Crystal record: Ta2Nb6CN7 (P-3m1)

The starting structure is that of NbN (P6_3/mmc), with 1/8 of the N replaced by C and 1/4 of the Nb replaced by Ta in one ordered arrangement.

How was it computed?
r2SCAN: meta-GGA DFT (our DFT code), gave the structure
PBEsol: plane-wave DFT (our DFT code), relaxed for itself
PET-OMAD-S: machine-learned potential, relaxed for itself
HSE12s: hybrid DFT (our DFT code), relaxed for itself

Computing times, on virtual CPUs of a shared AMD EPYC server
Method | k-points | One run
r2SCAN (our DFT code) | 13×13×2 | 95 s on 1 CPU
r2SCAN (VASP) | 13×13×2 | not given
PBEsol (our DFT code) | 13×13×2 | 55 s on 1 CPU
TASK (VASP) | 13×13×2 | not given
r2SCAN+SOC (our DFT code) | 13×13×2 | 4.6 min on 8 CPUs
HSE12s (our DFT code) | 12×12×2 | 1.7 min on 8 CPUs
HSE06 (our DFT code) | 12×12×2 | 90 s on 8 CPUs
PET-OMAD-S | n/a | under 1 s on 1 CPU
PBEsol+DMFT (w2dynamics) | 14×14×2 | not given
One run is the wall time to compute the 16-atom cell from scratch, at fixed geometry with those k-points, plus any analysis of its bands, orbitals and charges, which differs between methods. DMFT's k-points and times are for primitive cells, which can have fewer atoms, and one run covers its bands and all the iterations of its loop.

The formation energy's elemental references include diamond-cubic C. HSE12s tends to make a metal's bands too wide and its moments too large, so a GGA is often nearer to measurement. HSE12s is a refit of the screened hybrid HSE06, with more exact exchange of half the range. The density of states is a broadened average over interpolated bands, and can be 20% or more from the value at the Fermi level itself.

What does the calculation predict?
Property | Method and value
Formation energy (eV/atom) | r2SCAN gives −1.219, PBEsol gives −1.221, PET-OMAD-S gives −1.247
Bulk modulus (GPa) | PBEsol gives 342, PET-OMAD-S gives 298
Density of states within 0.4 eV of E_F (states/eV per atom) | r2SCAN gives 0.24, PBEsol gives 0.26, HSE12s gives 0.19
Shear modulus (GPa) | PBEsol gives 211, PET-OMAD-S gives 173

What is known of its stability?
At 0 K, PBEsol finds no imaginary vibration at the zone centre.

Where are the atoms?
The crystal is trigonal (P-3m1). Its primitive cell in POSCAR format:
Ta2Nb6CN7
1.0
2.981 0 0
-1.4905 2.5816 0
0 0 22.2454
C N Nb Ta
1 7 6 2
Direct
0 0 0
0 0 0.1262
0 0 0.3748
0 0 0.2491
0 0 0.6252
0 0 0.5
0 0 0.8738
0 0 0.7509
0.3333 0.6667 0.0604
0.6667 0.3333 0.4374
0.3333 0.6667 0.3123
0.6667 0.3333 0.6877
0.3333 0.6667 0.5626
0.6667 0.3333 0.9396
0.6667 0.3333 0.1866
0.3333 0.6667 0.8134